Relaxed structures: MoSi

In MoSi, every Si atom was replaced by Ge or As. Each began in the structure of MoSi, and the atoms and the lattice relaxed within its symmetry.

MoSi (P4/nmm), relaxed in N12 (VASP):
{"group": "P4/nmm", "origin": 2, "cell": {"a": 3.186, "c": 5.488}, "sites": [["Mo", "2c", 0.25, 0.25, 0.8504], ["Si", "2c", 0.25, 0.25, 0.3731]]}

MoSi (P4/nmm), relaxed in rSCAN (GPAW):
{"group": "P4/nmm", "origin": 2, "cell": {"a": 3.187, "c": 5.493}, "sites": [["Mo", "2c", 0.25, 0.25, 0.8524], ["Si", "2c", 0.25, 0.25, 0.3746]]}

MoSi (P4/nmm), relaxed in HISS (our DFT code):
{"group": "P4/nmm", "origin": 2, "cell": {"a": 3.165, "c": 5.434}, "sites": [["Mo", "2c", 0.25, 0.25, 0.8538], ["Si", "2c", 0.25, 0.25, 0.3743]]}

MoSi (P4/nmm), relaxed in HSE06 (our DFT code):
{"group": "P4/nmm", "origin": 2, "cell": {"a": 3.174, "c": 5.467}, "sites": [["Mo", "2c", 0.25, 0.25, 0.8533], ["Si", "2c", 0.25, 0.25, 0.3737]]}

MoSi (P4/nmm), relaxed in LDA (CP2K):
{"group": "P4/nmm", "origin": 2, "cell": {"a": 3.151, "c": 5.465}, "sites": [["Mo", "2c", 0.25, 0.25, 0.8522], ["Si", "2c", 0.25, 0.25, 0.374]]}

MoGe (P4/nmm), relaxed in rSCAN (GPAW):
{"group": "P4/nmm", "origin": 2, "cell": {"a": 3.267, "c": 5.641}, "sites": [["Ge", "2c", 0.25, 0.25, 0.3638], ["Mo", "2c", 0.25, 0.25, 0.8582]]}

MoGe (P4/nmm), relaxed in HSE06 (our DFT code):
{"group": "P4/nmm", "origin": 2, "cell": {"a": 3.256, "c": 5.622}, "sites": [["Ge", "2c", 0.25, 0.25, 0.3643], ["Mo", "2c", 0.25, 0.25, 0.8592]]}

MoGe (P4/nmm), relaxed in LDA (CP2K):
{"group": "P4/nmm", "origin": 2, "cell": {"a": 3.223, "c": 5.628}, "sites": [["Ge", "2c", 0.25, 0.25, 0.3629], ["Mo", "2c", 0.25, 0.25, 0.8588]]}

MoAs (P4/nmm), relaxed in r2SCAN (our DFT code):
{"group": "P4/nmm", "origin": 2, "cell": {"a": 3.286, "c": 5.791}, "sites": [["As", "2c", 0.25, 0.25, 0.3442], ["Mo", "2c", 0.25, 0.25, 0.8376]]}

MoAs (P4/nmm), relaxed in PBEsol (our DFT code):
{"group": "P4/nmm", "origin": 2, "cell": {"a": 3.255, "c": 5.773}, "sites": [["As", "2c", 0.25, 0.25, 0.3472], ["Mo", "2c", 0.25, 0.25, 0.8389]]}

MoAs (P4/nmm), relaxed in N12 (VASP):
{"group": "P4/nmm", "origin": 2, "cell": {"a": 3.236, "c": 5.717}, "sites": [["As", "2c", 0.25, 0.25, 0.3516], ["Mo", "2c", 0.25, 0.25, 0.8348]]}

MoAs (P4/nmm), relaxed in rSCAN (GPAW):
{"group": "P4/nmm", "origin": 2, "cell": {"a": 3.285, "c": 5.786}, "sites": [["As", "2c", 0.25, 0.25, 0.344], ["Mo", "2c", 0.25, 0.25, 0.8374]]}

MoAs (P4/nmm), relaxed in HISS (our DFT code):
{"group": "P4/nmm", "origin": 2, "cell": {"a": 3.255, "c": 5.665}, "sites": [["As", "2c", 0.25, 0.25, 0.35], ["Mo", "2c", 0.25, 0.25, 0.8344]]}

MoAs (P4/nmm), relaxed in HSE06 (our DFT code):
{"group": "P4/nmm", "origin": 2, "cell": {"a": 3.26, "c": 5.729}, "sites": [["As", "2c", 0.25, 0.25, 0.3486], ["Mo", "2c", 0.25, 0.25, 0.8356]]}

MoAs (P4/nmm), relaxed in LDA (CP2K):
{"group": "P4/nmm", "origin": 2, "cell": {"a": 3.236, "c": 5.731}, "sites": [["As", "2c", 0.25, 0.25, 0.349], ["Mo", "2c", 0.25, 0.25, 0.8384]]}

MoAs (P4/nmm), held on the lattice of MoSi, relaxed in r2SCAN (our DFT code):
{"group": "P4/nmm", "origin": 2, "cell": {"a": 3.182, "c": 5.5}, "sites": [["As", "2c", 0.25, 0.25, 0.3537], ["Mo", "2c", 0.25, 0.25, 0.8367]]}

MoAs (P4/nmm), held on the lattice of MoSi, relaxed in PBEsol (our DFT code):
{"group": "P4/nmm", "origin": 2, "cell": {"a": 3.164, "c": 5.503}, "sites": [["As", "2c", 0.25, 0.25, 0.3549], ["Mo", "2c", 0.25, 0.25, 0.8383]]}

MoAs (P4/nmm), held on the lattice of MoSi, relaxed in rSCAN (GPAW):
{"group": "P4/nmm", "origin": 2, "cell": {"a": 3.187, "c": 5.494}, "sites": [["As", "2c", 0.25, 0.25, 0.3532], ["Mo", "2c", 0.25, 0.25, 0.8365]]}

MoAs (P4/nmm), held on the lattice of MoSi, relaxed in HSE06 (our DFT code):
{"group": "P4/nmm", "origin": 2, "cell": {"a": 3.174, "c": 5.467}, "sites": [["As", "2c", 0.25, 0.25, 0.3549], ["Mo", "2c", 0.25, 0.25, 0.8362]]}

MoAs (P4/nmm), held on the lattice of MoSi, relaxed in LDA (CP2K):
{"group": "P4/nmm", "origin": 2, "cell": {"a": 3.151, "c": 5.465}, "sites": [["As", "2c", 0.25, 0.25, 0.3556], ["Mo", "2c", 0.25, 0.25, 0.8379]]}
